Relaxed structures: CoSi

In CoSi, one Si atom in 16 was replaced by Ge or Sn. All runs used one cell of 32 atoms, in which the atoms and the lattice relaxed.

Ge substituting for Si in CoSi (P213), 1 in 16, relaxed in r2SCAN (VASP):
{"group": "R3", "cell": {"a": 12.425, "c": 7.623}, "sites": [["Co", "3a", 0, 0, 0.1013], ["Co", "9b", 0.001, 0.501, 0.1045], ["Co", "9b", 0.0135, 0.6312, 0.6317], ["Co", "9b", 0.0137, 0.1337, 0.6353], ["Co", "9b", 0.0344, 0.2149, 0.9651], ["Co", "9b", 0.1785, 0.4628, 0.9636], ["Ge", "3a", 0, 0, 0.4073], ["Si", "9b", 0, 0.5001, 0.406], ["Si", "9b", 0.0521, 0.3545, 0.1974], ["Si", "9b", 0.0527, 0.8538, 0.1957], ["Si", "9b", 0.1358, 0.1148, 0.8648], ["Si", "9b", 0.145, 0.6988, 0.1996]]}

Sn substituting for Si in CoSi (P213), 1 in 16, relaxed in r2SCAN (VASP):
{"group": "R3", "cell": {"a": 12.482, "c": 7.713}, "sites": [["Co", "3a", 0, 0, 0.0904], ["Co", "9b", 0.0026, 0.5028, 0.1053], ["Co", "9b", 0.0123, 0.6297, 0.632], ["Co", "9b", 0.0135, 0.1377, 0.6434], ["Co", "9b", 0.0339, 0.2144, 0.9654], ["Co", "9b", 0.1743, 0.4577, 0.9602], ["Si", "9b", 0.0001, 0.5008, 0.4055], ["Si", "9b", 0.0516, 0.3552, 0.196], ["Si", "9b", 0.0542, 0.8537, 0.1917], ["Si", "9b", 0.1371, 0.116, 0.8648], ["Si", "9b", 0.144, 0.7004, 0.2031], ["Sn", "3a", 0, 0, 0.4072]]}

Sn substituting for Si in CoSi (P213), 1 in 16, relaxed in PBEsol (GPAW):
{"group": "R3", "cell": {"a": 12.518, "c": 7.731}, "sites": [["Co", "3a", 0, 0, 0.5912], ["Co", "9b", 0.0024, 0.5026, 0.6052], ["Co", "9b", 0.0124, 0.6298, 0.132], ["Co", "9b", 0.0136, 0.1375, 0.1428], ["Co", "9b", 0.034, 0.2145, 0.4654], ["Co", "9b", 0.1747, 0.4582, 0.4604], ["Si", "9b", 0.0001, 0.5008, 0.9059], ["Si", "9b", 0.0516, 0.3553, 0.6959], ["Si", "9b", 0.0541, 0.8541, 0.6922], ["Si", "9b", 0.1371, 0.1158, 0.3647], ["Si", "9b", 0.1439, 0.7001, 0.7025], ["Sn", "3a", 0, 0, 0.9076]]}
